Relaxed structures: Pd3In

In Pd3In, one In atom in 8 was replaced by Be, Sr or Lu. All runs used one cell of 32 atoms, in which the atoms and the lattice relaxed.

Pd3In (Pm-3m), relaxed in r2SCAN+SOC (our DFT code):
{"group": "Pm-3m", "cell": {"a": 3.999}, "sites": [["In", "1a", 0, 0, 0], ["Pd", "3c", 0, 0.5, 0.5]]}

Be substituting for In in Pd3In (Pm-3m), 1 in 8, relaxed in r2SCAN (our DFT code):
{"group": "Pm-3m", "cell": {"a": 7.951}, "sites": [["Be", "1a", 0, 0, 0], ["In", "1b", 0.5, 0.5, 0.5], ["In", "3c", 0, 0.5, 0.5], ["In", "3d", 0, 0, 0.5], ["Pd", "12i", 0, 0.2439, 0.2439], ["Pd", "12j", 0.2484, 0.2484, 0.5]]}

Be substituting for In in Pd3In (Pm-3m), 1 in 8, relaxed in PBEsol (our DFT code):
{"group": "Pm-3m", "cell": {"a": 7.894}, "sites": [["Be", "1a", 0, 0, 0], ["In", "1b", 0.5, 0.5, 0.5], ["In", "3c", 0, 0.5, 0.5], ["In", "3d", 0, 0, 0.5], ["Pd", "12i", 0, 0.2438, 0.2438], ["Pd", "12j", 0.2484, 0.2484, 0.5]]}

Be substituting for In in Pd3In (Pm-3m), 1 in 8, relaxed in optPBE-vdW (VASP):
{"group": "Pm-3m", "cell": {"a": 8.057}, "sites": [["Be", "1a", 0, 0, 0], ["In", "1b", 0.5, 0.5, 0.5], ["In", "3c", 0, 0.5, 0.5], ["In", "3d", 0, 0, 0.5], ["Pd", "12i", 0, 0.2434, 0.2434], ["Pd", "12j", 0.2483, 0.2483, 0.5]]}

Be substituting for In in Pd3In (Pm-3m), 1 in 8, relaxed in r2SCAN+SOC (our DFT code):
{"group": "Pm-3m", "cell": {"a": 7.95}, "sites": [["Be", "1a", 0, 0, 0], ["In", "1b", 0.5, 0.5, 0.5], ["In", "3c", 0, 0.5, 0.5], ["In", "3d", 0, 0, 0.5], ["Pd", "12i", 0, 0.2439, 0.2439], ["Pd", "12j", 0.2484, 0.2484, 0.5]]}

Be substituting for In in Pd3In (Pm-3m), 1 in 8, relaxed in HSE06 (our DFT code):
{"group": "Pm-3m", "cell": {"a": 7.96}, "sites": [["Be", "1a", 0, 0, 0], ["In", "1b", 0.5, 0.5, 0.5], ["In", "3c", 0, 0.5, 0.5], ["In", "3d", 0, 0, 0.5], ["Pd", "12i", 0, 0.2444, 0.2444], ["Pd", "12j", 0.2486, 0.2486, 0.5]]}

Sr substituting for In in Pd3In (Pm-3m), 1 in 8, relaxed in r2SCAN (our DFT code):
{"group": "Pm-3m", "cell": {"a": 8.048}, "sites": [["In", "1b", 0.5, 0.5, 0.5], ["In", "3c", 0, 0.5, 0.5], ["In", "3d", 0, 0, 0.5], ["Pd", "12i", 0, 0.2579, 0.2579], ["Pd", "12j", 0.2513, 0.2513, 0.5], ["Sr", "1a", 0, 0, 0]]}

Sr substituting for In in Pd3In (Pm-3m), 1 in 8, relaxed in PBEsol (our DFT code):
{"group": "Pm-3m", "cell": {"a": 7.983}, "sites": [["In", "1b", 0.5, 0.5, 0.5], ["In", "3c", 0, 0.5, 0.5], ["In", "3d", 0, 0, 0.5], ["Pd", "12i", 0, 0.257, 0.257], ["Pd", "12j", 0.251, 0.251, 0.5], ["Sr", "1a", 0, 0, 0]]}

Sr substituting for In in Pd3In (Pm-3m), 1 in 8, relaxed in optPBE-vdW (VASP):
{"group": "Pm-3m", "cell": {"a": 8.158}, "sites": [["In", "1b", 0.5, 0.5, 0.5], ["In", "3c", 0, 0.5, 0.5], ["In", "3d", 0, 0, 0.5], ["Pd", "12i", 0, 0.2578, 0.2578], ["Pd", "12j", 0.2513, 0.2513, 0.5], ["Sr", "1a", 0, 0, 0]]}

Sr substituting for In in Pd3In (Pm-3m), 1 in 8, relaxed in r2SCAN+SOC (our DFT code):
{"group": "Pm-3m", "cell": {"a": 8.047}, "sites": [["In", "1b", 0.5, 0.5, 0.5], ["In", "3c", 0, 0.5, 0.5], ["In", "3d", 0, 0, 0.5], ["Pd", "12i", 0, 0.2579, 0.2579], ["Pd", "12j", 0.2513, 0.2513, 0.5], ["Sr", "1a", 0, 0, 0]]}

Sr substituting for In in Pd3In (Pm-3m), 1 in 8, relaxed in HSE06 (our DFT code):
{"group": "Pm-3m", "cell": {"a": 8.058}, "sites": [["In", "1b", 0.5, 0.5, 0.5], ["In", "3c", 0, 0.5, 0.5], ["In", "3d", 0, 0, 0.5], ["Pd", "12i", 0, 0.2578, 0.2578], ["Pd", "12j", 0.2512, 0.2512, 0.5], ["Sr", "1a", 0, 0, 0]]}

Lu substituting for In in Pd3In (Pm-3m), 1 in 8, relaxed in r2SCAN (our DFT code):
{"group": "Pm-3m", "cell": {"a": 8.01}, "sites": [["In", "1b", 0.5, 0.5, 0.5], ["In", "3c", 0, 0.5, 0.5], ["In", "3d", 0, 0, 0.5], ["Lu", "1a", 0, 0, 0], ["Pd", "12i", 0, 0.2515, 0.2515], ["Pd", "12j", 0.2501, 0.2501, 0.5]]}

Lu substituting for In in Pd3In (Pm-3m), 1 in 8, relaxed in PBEsol (our DFT code):
{"group": "Pm-3m", "cell": {"a": 7.952}, "sites": [["In", "1b", 0.5, 0.5, 0.5], ["In", "3c", 0, 0.5, 0.5], ["In", "3d", 0, 0, 0.5], ["Lu", "1a", 0, 0, 0], ["Pd", "12i", 0, 0.2514, 0.2514], ["Pd", "12j", 0.2502, 0.2502, 0.5]]}

Lu substituting for In in Pd3In (Pm-3m), 1 in 8, relaxed in optPBE-vdW (VASP):
{"group": "Pm-3m", "cell": {"a": 8.117}, "sites": [["In", "1b", 0.5, 0.5, 0.5], ["In", "3c", 0, 0.5, 0.5], ["In", "3d", 0, 0, 0.5], ["Lu", "1a", 0, 0, 0], ["Pd", "12i", 0, 0.2511, 0.2511], ["Pd", "12j", 0.2501, 0.2501, 0.5]]}

Lu substituting for In in Pd3In (Pm-3m), 1 in 8, relaxed in r2SCAN+SOC (our DFT code):
{"group": "Pm-3m", "cell": {"a": 8.009}, "sites": [["In", "1b", 0.5, 0.5, 0.5], ["In", "3c", 0, 0.5, 0.5], ["In", "3d", 0, 0, 0.5], ["Lu", "1a", 0, 0, 0], ["Pd", "12i", 0, 0.2514, 0.2514], ["Pd", "12j", 0.2501, 0.2501, 0.5]]}

Lu substituting for In in Pd3In (Pm-3m), 1 in 8, relaxed in HSE06 (our DFT code):
{"group": "Pm-3m", "cell": {"a": 8.022}, "sites": [["In", "1b", 0.5, 0.5, 0.5], ["In", "3c", 0, 0.5, 0.5], ["In", "3d", 0, 0, 0.5], ["Lu", "1a", 0, 0, 0], ["Pd", "12i", 0, 0.2518, 0.2518], ["Pd", "12j", 0.2501, 0.2501, 0.5]]}
